Crystal record: In4SeS3 (Cm)

In4SeS3 was modelled from Ga4SeS3 (Cm; itself made from GaS by substitution) by replacing Ga by In.

Method
Our DFT code relaxed the cell in r2SCAN+D3(BJ), with our DFT code's soft PAW datasets, plane waves to 500 eV, Gaussian smearing of 0.02 eV. A copy was also relaxed with the hybrid HSE06+D3(BJ) (our DFT code), rVV10 (our DFT code) and the machine-learned potential MACE-MPA-0+D3(BJ).

Computing times, on virtual CPUs of a shared AMD EPYC server
Method | k-points | One run
r2SCAN+D3(BJ) (our DFT code) | 6×4×6 | 97 s on 1 CPU
r2SCAN+D3(BJ) (VASP) | 6×4×6 | not given
rVV10 (our DFT code) | 6×4×6 | 64 s on 1 CPU
r2SCAN+rVV10+SOC (our DFT code) | 6×4×6 | 1.9 min on 12 CPUs
SCAN+rVV10 (VASP) | 6×4×6 | not given
M06-SX (VASP) | 4×2×4 | not given
HSE06+D3(BJ) (our DFT code) | 4×3×4 | 66 s on 2 CPUs
MACE-MPA-0+D3(BJ) | n/a | under 1 s on 1 CPU
One run is the wall time to compute the 8-atom cell from scratch, at fixed geometry with those k-points, plus any analysis of its bands, orbitals and charges, which differs between methods. Semilocal runs correct the energies, forces and stresses of HSE06+D3(BJ) (our DFT code) for a coarse k-mesh, and a single run's time leaves them out.

The formation energy's elemental references include the S8 molecule. HSE06+D3(BJ) (our DFT code): In tests on layered crystals, this functional made a layer's own lattice about 1% too small, and put the layers about 3% too close. The HSE06+D3(BJ) k-mesh is coarse, which can put its gap about 0.05 eV off.

Properties
Property | r2SCAN+D3(BJ) | HSE06+D3(BJ) | rVV10 | MACE-MPA-0+D3(BJ)
Band gap (eV) | 1.08 | 1.49 | 0.24 | n/a
Formation energy (eV/atom) | −0.731 | −0.673 | −0.576 | −0.580
Volume per atom (Å³) | 27.34 | 26.20 | 28.35 | 27.94
Bulk modulus (GPa) | n/a | 35 | 30 | 36
Harmonic-mean electron mass (m_e) | 0.161 | 0.159 | n/a | n/a
Harmonic-mean hole mass (m_e) | 0.31 | 0.32 | n/a | n/a
Shear modulus (GPa) | n/a | 18 | 14 | 21
Highest TO phonon at Γ (cm⁻¹) | 310 | 322 | 284 | 297

In r2SCAN+D3(BJ) the gap is direct.

Stability
At 0 K, r2SCAN+D3(BJ) finds no imaginary vibration at the zone centre.

Structure
Monoclinic, Cm (No. 8), with a = 16.639 Å, b = 3.916 Å, c = 6.776 Å, β = 97.8°
S 2a (0.3447, 0, 0.115), 2a (0.1530, 0, 0.384), 2a (0.8449, 0, 0.614)
In 2a (0.4144, 0, 0.471), 2a (0.0828, 0, 0.031), 2a (0.9138, 0, 0.971), 2a (0.5837, 0, 0.525)
Se 2a (0.6627, 0, 0.888)